Relaxed structures: InAgSi2O6

In InAgSi2O6, every Si atom was replaced by Sn or Hf. Each began in the structure of InAgSi2O6, and the atoms and the lattice relaxed within its symmetry.

InAgSn2O6 (I-42m), unstable to distortion according to a learned potential, relaxed in PBE (VASP):
{"group": "I-42m", "cell": {"a": 5.638, "c": 8.091}, "sites": [["Ag", "2b", 0, 0, 0.5], ["In", "2a", 0, 0, 0], ["O", "4c", 0, 0.5, 0], ["O", "8i", 0.1684, 0.1684, 0.7826], ["Sn", "4d", 0, 0.5, 0.25]]}

InAgHf2O6 (I-42m), unstable to distortion according to a learned potential, relaxed in PBE (VASP):
{"group": "I-42m", "cell": {"a": 5.616, "c": 8.198}, "sites": [["Ag", "2b", 0, 0, 0.5], ["Hf", "4d", 0, 0.5, 0.25], ["In", "2a", 0, 0, 0], ["O", "4c", 0, 0.5, 0], ["O", "8i", 0.1715, 0.1715, 0.7882]]}
